Relaxed structures: W3Si4

Shear strain was applied to W3Si4 between [110] and [001]. The strain is the decrease of the right angle between them, in hundredths of a radian. Only the atoms relaxed in the strained cells.

W3Si4 (I4/mmm), relaxed in MS0 (VASP):
{"group": "I4/mmm", "cell": {"a": 3.173, "c": 19.015}, "sites": [["Si", "4e", 0, 0, 0.1409], ["Si", "4e", 0, 0, 0.4311], ["W", "2a", 0, 0, 0], ["W", "4e", 0, 0, 0.2948]]}

W3Si4 (I4/mmm), +1.12% shear strain between [110] and [001], relaxed in r2SCAN (our DFT code):
{"group": "C2/m", "cell": {"a": 4.501, "b": 4.501, "c": 9.738, "beta": 102.72}, "sites": [["Si", "4i", 0.0682, 0.5, 0.1375], ["Si", "4i", 0.1406, 0, 0.281], ["W", "2a", 0, 0, 0], ["W", "4i", 0.2046, 0.5, 0.4101]]}

W3Si4 (I4/mmm), +1.12% shear strain between [110] and [001], relaxed in PBEsol (our DFT code):
{"group": "C2/m", "cell": {"a": 4.486, "b": 4.486, "c": 9.746, "beta": 102.66}, "sites": [["Si", "4i", 0.0684, 0.5, 0.1379], ["Si", "4i", 0.1408, 0, 0.2813], ["W", "2a", 0, 0, 0], ["W", "4i", 0.2048, 0.5, 0.4103]]}

W3Si4 (I4/mmm), +1.12% shear strain between [110] and [001], relaxed in MS0 (VASP):
{"group": "C2/m", "cell": {"a": 4.488, "b": 4.488, "c": 9.743, "beta": 102.67}, "sites": [["Si", "4i", 0.0683, 0.5, 0.1377], ["Si", "4i", 0.1411, 0, 0.2818], ["W", "2a", 0, 0, 0], ["W", "4i", 0.2049, 0.5, 0.4105]]}

W3Si4 (I4/mmm), +1.12% shear strain between [110] and [001], relaxed in HSE06 (our DFT code):
{"group": "C2/m", "cell": {"a": 4.493, "b": 4.493, "c": 9.723, "beta": 102.72}, "sites": [["Si", "4i", 0.0679, 0.5, 0.1369], ["Si", "4i", 0.1405, 0, 0.281], ["W", "2a", 0, 0, 0], ["W", "4i", 0.2047, 0.5, 0.4102]]}

W3Si4 (I4/mmm), +2.25% shear strain between [110] and [001], relaxed in r2SCAN (our DFT code):
{"group": "C2/m", "cell": {"a": 4.501, "b": 4.501, "c": 9.713, "beta": 102.1}, "sites": [["Si", "4i", 0.0676, 0.5, 0.1375], ["Si", "4i", 0.1407, 0, 0.281], ["W", "2a", 0, 0, 0], ["W", "4i", 0.2041, 0.5, 0.4101]]}

W3Si4 (I4/mmm), +2.25% shear strain between [110] and [001], relaxed in PBEsol (our DFT code):
{"group": "C2/m", "cell": {"a": 4.486, "b": 4.486, "c": 9.721, "beta": 102.05}, "sites": [["Si", "4i", 0.0678, 0.5, 0.1379], ["Si", "4i", 0.141, 0, 0.2813], ["W", "2a", 0, 0, 0], ["W", "4i", 0.2044, 0.5, 0.4103]]}

W3Si4 (I4/mmm), +2.25% shear strain between [110] and [001], relaxed in MS0 (VASP):
{"group": "C2/m", "cell": {"a": 4.488, "b": 4.488, "c": 9.719, "beta": 102.06}, "sites": [["Si", "4i", 0.0678, 0.5, 0.1377], ["Si", "4i", 0.1414, 0, 0.2818], ["W", "2a", 0, 0, 0], ["W", "4i", 0.2045, 0.5, 0.4105]]}

W3Si4 (I4/mmm), +2.25% shear strain between [110] and [001], relaxed in HSE06 (our DFT code):
{"group": "C2/m", "cell": {"a": 4.494, "b": 4.493, "c": 9.698, "beta": 102.1}, "sites": [["Si", "4i", 0.0673, 0.5, 0.1369], ["Si", "4i", 0.1405, 0, 0.281], ["W", "2a", 0, 0, 0], ["W", "4i", 0.2043, 0.5, 0.4102]]}

W3Si4 (I4/mmm), +3.38% shear strain between [110] and [001], relaxed in r2SCAN (our DFT code):
{"group": "C2/m", "cell": {"a": 4.501, "b": 4.501, "c": 9.689, "beta": 101.49}, "sites": [["Si", "4i", 0.067, 0.5, 0.1375], ["Si", "4i", 0.1408, 0, 0.281], ["W", "2a", 0, 0, 0], ["W", "4i", 0.2037, 0.5, 0.41]]}

W3Si4 (I4/mmm), +3.38% shear strain between [110] and [001], relaxed in PBEsol (our DFT code):
{"group": "C2/m", "cell": {"a": 4.487, "b": 4.486, "c": 9.697, "beta": 101.43}, "sites": [["Si", "4i", 0.0673, 0.5, 0.1378], ["Si", "4i", 0.1412, 0, 0.2813], ["W", "2a", 0, 0, 0], ["W", "4i", 0.2041, 0.5, 0.4103]]}

W3Si4 (I4/mmm), +3.38% shear strain between [110] and [001], relaxed in MS0 (VASP):
{"group": "C2/m", "cell": {"a": 4.488, "b": 4.488, "c": 9.695, "beta": 101.44}, "sites": [["Si", "4i", 0.0672, 0.5, 0.1377], ["Si", "4i", 0.1416, 0, 0.2818], ["W", "2a", 0, 0, 0], ["W", "4i", 0.2042, 0.5, 0.4105]]}

W3Si4 (I4/mmm), +3.38% shear strain between [110] and [001], relaxed in HSE06 (our DFT code):
{"group": "C2/m", "cell": {"a": 4.494, "b": 4.493, "c": 9.674, "beta": 101.49}, "sites": [["Si", "4i", 0.0667, 0.5, 0.1369], ["Si", "4i", 0.1406, 0, 0.281], ["W", "2a", 0, 0, 0], ["W", "4i", 0.2039, 0.5, 0.4102]]}
